Relaxed structures: Ca3SiO

In Ca3SiO, one Ca atom in 18 (11-fold site) was replaced by Ti or Cd. All runs used one cell of 30 atoms, in which the atoms and the lattice relaxed.

Ca3SiO (Imma), relaxed in CAM-B3LYP:
{"group": "Imma", "cell": {"a": 6.634, "b": 9.387, "c": 6.664}, "sites": [["Ca", "4e", 0, 0.25, 0.0433], ["Ca", "8g", 0.25, 0.0222, 0.75], ["O", "4a", 0, 0, 0], ["Si", "4e", 0, 0.25, 0.5012]]}

Ti substituting for Ca (11-fold site) in Ca3SiO (Imma), 1 in 18, spin-polarized, relaxed in r2SCAN:
{"group": "Imm2", "cell": {"a": 9.237, "b": 19.866, "c": 6.672}, "sites": [["Ca", "2a", 0, 0, 0.2092], ["Ca", "4d", 0, 0.1617, 0.7933], ["Ca", "4d", 0, 0.3301, 0.2041], ["Ca", "8e", 0.2161, 0.4177, 0.5001], ["Ca", "8e", 0.2283, 0.2514, 0.5057], ["Ca", "8e", 0.2375, 0.0839, 0.4972], ["O", "4c", 0.2316, 0.5, 0.7507], ["O", "8e", 0.2486, 0.3332, 0.2513], ["Si", "2a", 0, 0, 0.7495], ["Si", "2b", 0, 0.5, 0.2167], ["Si", "4d", 0, 0.1657, 0.2521], ["Si", "4d", 0, 0.3357, 0.7519], ["Ti", "2b", 0, 0.5, 0.8031]]}

Ti substituting for Ca (11-fold site) in Ca3SiO (Imma), 1 in 18, spin-polarized, relaxed in PBEsol:
{"group": "Imm2", "cell": {"a": 9.145, "b": 19.669, "c": 6.624}, "sites": [["Ca", "2a", 0, 0, 0.2086], ["Ca", "4d", 0, 0.1617, 0.7947], ["Ca", "4d", 0, 0.3302, 0.203], ["Ca", "8e", 0.2154, 0.4179, 0.4993], ["Ca", "8e", 0.2275, 0.2518, 0.5071], ["Ca", "8e", 0.237, 0.0841, 0.4967], ["O", "4c", 0.2285, 0.5, 0.751], ["O", "8e", 0.2489, 0.3331, 0.2516], ["Si", "2a", 0, 0, 0.7496], ["Si", "2b", 0, 0.5, 0.2114], ["Si", "4d", 0, 0.1657, 0.2523], ["Si", "4d", 0, 0.3377, 0.7524], ["Ti", "2b", 0, 0.5, 0.8051]]}

Ti substituting for Ca (11-fold site) in Ca3SiO (Imma), 1 in 18, spin-polarized, relaxed in CAM-B3LYP (doubtful: the run may have ended in a false, metastable or unconverged electronic or spin state):
{"group": "Imm2", "cell": {"a": 9.283, "b": 19.854, "c": 6.643}, "sites": [["Ca", "2a", 0, 0, 0.2079], ["Ca", "4d", 0, 0.1623, 0.7933], ["Ca", "4d", 0, 0.3307, 0.2035], ["Ca", "8e", 0.2202, 0.417, 0.5007], ["Ca", "8e", 0.2274, 0.2512, 0.5044], ["Ca", "8e", 0.2349, 0.084, 0.4966], ["O", "4c", 0.2341, 0.5, 0.7499], ["O", "8e", 0.2491, 0.3332, 0.2506], ["Si", "2a", 0, 0, 0.7488], ["Si", "2b", 0, 0.5, 0.2274], ["Si", "4d", 0, 0.1661, 0.2515], ["Si", "4d", 0, 0.3371, 0.7498], ["Ti", "2b", 0, 0.5, 0.8107]]}

Cd substituting for Ca (11-fold site) in Ca3SiO (Imma), 1 in 18, relaxed in r2SCAN:
{"group": "Imm2", "cell": {"a": 9.419, "b": 19.787, "c": 6.66}, "sites": [["Ca", "2b", 0, 0.5, 0.8001], ["Ca", "4d", 0, 0.168, 0.794], ["Ca", "4d", 0, 0.3377, 0.2092], ["Ca", "8e", 0.2196, 0.0818, 0.4977], ["Ca", "8e", 0.2298, 0.249, 0.4973], ["Ca", "8e", 0.2306, 0.4172, 0.505], ["Cd", "2a", 0, 0, 0.1577], ["O", "4c", 0.2396, 0.5, 0.7558], ["O", "8e", 0.2495, 0.1662, 0.7503], ["Si", "2a", 0, 0, 0.7601], ["Si", "2b", 0, 0.5, 0.2574], ["Si", "4d", 0, 0.1646, 0.2537], ["Si", "4d", 0, 0.3314, 0.7489]]}

Cd substituting for Ca (11-fold site) in Ca3SiO (Imma), 1 in 18, relaxed in PBEsol:
{"group": "Imm2", "cell": {"a": 9.348, "b": 19.623, "c": 6.601}, "sites": [["Ca", "2b", 0, 0.5, 0.7997], ["Ca", "4d", 0, 0.1682, 0.7933], ["Ca", "4d", 0, 0.3377, 0.2099], ["Ca", "8e", 0.2193, 0.0818, 0.4979], ["Ca", "8e", 0.2302, 0.249, 0.4973], ["Ca", "8e", 0.2315, 0.4173, 0.5048], ["Cd", "2a", 0, 0, 0.1618], ["O", "4c", 0.2387, 0.5, 0.7559], ["O", "8e", 0.2494, 0.1662, 0.7501], ["Si", "2a", 0, 0, 0.7605], ["Si", "2b", 0, 0.5, 0.2571], ["Si", "4d", 0, 0.1649, 0.2535], ["Si", "4d", 0, 0.3315, 0.7478]]}

Cd substituting for Ca (11-fold site) in Ca3SiO (Imma), 1 in 18, relaxed in HSE06:
{"group": "Imm2", "cell": {"a": 9.437, "b": 19.804, "c": 6.667}, "sites": [["Ca", "2a", 0, 0, 0.2005], ["Ca", "4d", 0, 0.1622, 0.7912], ["Ca", "4d", 0, 0.3322, 0.2069], ["Ca", "8e", 0.2203, 0.4184, 0.5016], ["Ca", "8e", 0.2298, 0.2511, 0.503], ["Ca", "8e", 0.2303, 0.0829, 0.4944], ["Cd", "2b", 0, 0.5, 0.8406], ["O", "4c", 0.2391, 0, 0.2439], ["O", "8e", 0.2497, 0.3337, 0.2498], ["Si", "2a", 0, 0, 0.7432], ["Si", "2b", 0, 0.5, 0.2396], ["Si", "4d", 0, 0.1689, 0.2518], ["Si", "4d", 0, 0.3366, 0.7465]]}

Cd substituting for Ca (11-fold site) in Ca3SiO (Imma), 1 in 18, relaxed in CAM-B3LYP:
{"group": "Imm2", "cell": {"a": 9.426, "b": 19.771, "c": 6.669}, "sites": [["Ca", "2a", 0, 0, 0.1934], ["Ca", "4d", 0, 0.162, 0.7972], ["Ca", "4d", 0, 0.3324, 0.2008], ["Ca", "8e", 0.2174, 0.4183, 0.5018], ["Ca", "8e", 0.2265, 0.083, 0.4936], ["Ca", "8e", 0.2267, 0.2512, 0.5033], ["Cd", "2b", 0, 0.5, 0.8522], ["O", "4c", 0.2392, 0, 0.243], ["O", "8e", 0.2499, 0.3337, 0.2496], ["Si", "2a", 0, 0, 0.7415], ["Si", "2b", 0, 0.5, 0.2425], ["Si", "4d", 0, 0.1693, 0.2515], ["Si", "4d", 0, 0.337, 0.7462]]}
